Relaxed structures: SnGe7

In SnGe7, every Sn atom was replaced by C, Si or Pb. Each began in the structure of SnGe7, and the atoms and the lattice relaxed within its symmetry.

SnGe7 (Pmm2), relaxed in r2SCAN (our DFT code):
{"group": "Pmm2", "cell": {"a": 4.091, "b": 8.194, "c": 5.793}, "sites": [["Ge", "1a", 0, 0, 0.998], ["Ge", "1c", 0.5, 0, 0.2412], ["Ge", "1d", 0.5, 0.5, 0.2775], ["Ge", "2g", 0, 0.2373, 0.7414], ["Ge", "2h", 0.5, 0.2422, 0.4998], ["Sn", "1b", 0, 0.5, 0.0008]]}

SnGe7 (Pmm2), relaxed in HSE06 (our DFT code):
{"group": "Pmm2", "cell": {"a": 4.096, "b": 8.201, "c": 5.799}, "sites": [["Ge", "1a", 0, 0, 0.9982], ["Ge", "1c", 0.5, 0, 0.2414], ["Ge", "1d", 0.5, 0.5, 0.2767], ["Ge", "2g", 0, 0.2377, 0.7416], ["Ge", "2h", 0.5, 0.2424, 0.4999], ["Sn", "1b", 0, 0.5, 0.0009]]}

SnGe7 (Pmm2), relaxed in optB88-vdW (SIESTA):
{"group": "Pmm2", "cell": {"a": 4.189, "b": 8.389, "c": 5.924}, "sites": [["Ge", "1a", 0, 0, 0.998], ["Ge", "1c", 0.5, 0, 0.2413], ["Ge", "1d", 0.5, 0.5, 0.2767], ["Ge", "2g", 0, 0.2378, 0.7419], ["Ge", "2h", 0.5, 0.2422, 0.4998], ["Sn", "1b", 0, 0.5, 0.0006]]}

CGe7 (Pmm2), relaxed in HSE06 (our DFT code):
{"group": "Pmm2", "cell": {"a": 3.811, "b": 7.675, "c": 5.402}, "sites": [["C", "1b", 0, 0.5, 0.9904], ["Ge", "1a", 0, 0, 0.0023], ["Ge", "1c", 0.5, 0, 0.2755], ["Ge", "1d", 0.5, 0.5, 0.1883], ["Ge", "2g", 0, 0.2856, 0.7729], ["Ge", "2h", 0.5, 0.2701, 0.4989]]}

CGe7 (Pmm2), relaxed in optB88-vdW (SIESTA):
{"group": "Pmm2", "cell": {"a": 3.899, "b": 7.833, "c": 5.527}, "sites": [["C", "1b", 0, 0.5, 0.99], ["Ge", "1a", 0, 0, 0.0025], ["Ge", "1c", 0.5, 0, 0.2772], ["Ge", "1d", 0.5, 0.5, 0.1879], ["Ge", "2g", 0, 0.2851, 0.7726], ["Ge", "2h", 0.5, 0.2708, 0.4986]]}

SiGe7 (Pmm2), relaxed in r2SCAN (our DFT code):
{"group": "Pmm2", "cell": {"a": 3.99, "b": 7.978, "c": 5.64}, "sites": [["Ge", "1a", 0, 0, 0.0002], ["Ge", "1c", 0.5, 0, 0.2525], ["Ge", "1d", 0.5, 0.5, 0.2419], ["Ge", "2g", 0, 0.2541, 0.7528], ["Ge", "2h", 0.5, 0.2522, 0.5], ["Si", "1b", 0, 0.5, 0.9999]]}

SiGe7 (Pmm2), relaxed in HSE06 (our DFT code):
{"group": "Pmm2", "cell": {"a": 3.996, "b": 7.992, "c": 5.65}, "sites": [["Ge", "1a", 0, 0, 0.0002], ["Ge", "1c", 0.5, 0, 0.2526], ["Ge", "1d", 0.5, 0.5, 0.2417], ["Ge", "2g", 0, 0.2541, 0.7528], ["Ge", "2h", 0.5, 0.2523, 0.5], ["Si", "1b", 0, 0.5, 0.9998]]}

SiGe7 (Pmm2), relaxed in optB88-vdW (SIESTA):
{"group": "Pmm2", "cell": {"a": 4.077, "b": 8.155, "c": 5.758}, "sites": [["Ge", "1a", 0, 0, 0.0005], ["Ge", "1c", 0.5, 0, 0.2531], ["Ge", "1d", 0.5, 0.5, 0.2407], ["Ge", "2g", 0, 0.2545, 0.753], ["Ge", "2h", 0.5, 0.2527, 0.5], ["Si", "1b", 0, 0.5, 0.9997]]}

PbGe7 (Pmm2), relaxed in r2SCAN (our DFT code):
{"group": "Pmm2", "cell": {"a": 4.109, "b": 8.264, "c": 5.861}, "sites": [["Ge", "1a", 0, 0, 0.9981], ["Ge", "1c", 0.5, 0, 0.2387], ["Ge", "1d", 0.5, 0.5, 0.289], ["Ge", "2g", 0, 0.2319, 0.7382], ["Ge", "2h", 0.5, 0.2396, 0.4995], ["Pb", "1b", 0, 0.5, 0.9988]]}

PbGe7 (Pmm2), relaxed in HSE06 (our DFT code):
{"group": "Pmm2", "cell": {"a": 4.121, "b": 8.262, "c": 5.854}, "sites": [["Ge", "1a", 0, 0, 0.9984], ["Ge", "1c", 0.5, 0, 0.2391], ["Ge", "1d", 0.5, 0.5, 0.2865], ["Ge", "2g", 0, 0.2328, 0.7384], ["Ge", "2h", 0.5, 0.24, 0.4997], ["Pb", "1b", 0, 0.5, 0.9996]]}

PbGe7 (Pmm2), relaxed in optB88-vdW (SIESTA):
{"group": "Pmm2", "cell": {"a": 4.204, "b": 8.463, "c": 6.01}, "sites": [["Ge", "1a", 0, 0, 0.9987], ["Ge", "1c", 0.5, 0, 0.2387], ["Ge", "1d", 0.5, 0.5, 0.2892], ["Ge", "2g", 0, 0.2317, 0.7384], ["Ge", "2h", 0.5, 0.2394, 0.4994], ["Pb", "1b", 0, 0.5, 0.9976]]}
